Relaxed structures from a DFT study of interstitial Ta in SrTiO3 (Pm-3m)

They can include metastable forms and reference structures, such as a clean host or a free molecule. Learned potentials proposed many of the starting structures, and made any amorphous part.

A periodic cell (O36Sr12TaTi12, charge +1), relaxed in DD-RSH-CAM:
61
Lattice="3.9067 7.8133 3.9067 3.9067 3.9067 -7.8133 -3.9067 7.8133 -3.9067" pbc="T T T"
O 1.938 7.809 -9.729
Ti 1.954 9.728 -9.735
O 1.989 11.715 -9.699
Ti 1.961 13.703 -9.737
Sr 0.017 7.796 -7.785
Sr 3.864 7.761 -7.816
O 1.924 9.741 -7.814
O -1.921 9.795 -7.82
Sr -0.017 11.74 -7.849
O 1.916 13.726 -7.805
Sr 3.866 15.673 -7.812
O 3.912 9.763 -5.973
O 3.912 5.794 -5.942
Ti 1.952 5.861 -5.864
O 2.056 7.803 -5.9
Ti -1.957 9.807 -5.9
Ti 1.979 9.816 -5.935
O 1.993 11.718 -5.907
Ti 1.953 13.674 -5.864
O 3.883 13.723 -5.914
O 3.878 17.595 -5.891
O -0.002 5.928 -5.785
O 5.841 7.819 -5.839
O 0.032 9.754 -5.837
O 0.027 13.626 -5.814
O 1.917 15.631 -5.82
Sr 0.042 3.96 -3.912
O 2.079 5.843 -3.909
Ta -1.953 7.814 -3.911
Sr 0.822 7.847 -3.874
Sr 4.03 7.824 -3.888
O 5.72 9.714 -3.905
O -1.936 9.838 -3.919
O 2.096 9.821 -3.916
Sr 0.04 11.676 -3.916
Sr 3.783 11.711 -3.933
Sr 6.994 11.689 -3.948
O 1.993 13.623 -3.923
O 5.737 13.692 -3.912
O 1.972 3.913 -1.999
O 0.024 5.853 -1.964
O 0.024 9.768 -1.972
O 1.975 11.716 -1.982
Ti 1.944 13.646 -1.991
O 1.921 15.634 -2.029
Ti 2.004 5.802 -1.903
O 2.05 7.809 -1.855
Ti 5.833 9.719 -1.886
Ti 2.006 9.829 -1.89
O 5.76 11.733 -1.921
O -0.021 13.674 -1.942
O 3.904 9.773 -1.847
O 1.982 5.777 -0.011
Sr 0.036 7.829 -0.033
Sr 3.871 7.8 0.025
O 1.928 9.852 0.004
O 1.939 13.603 0.005
O 1.859 7.82 1.848
Ti 1.9 5.8 1.882
Ti 1.901 9.826 1.895
O 3.887 9.776 1.956
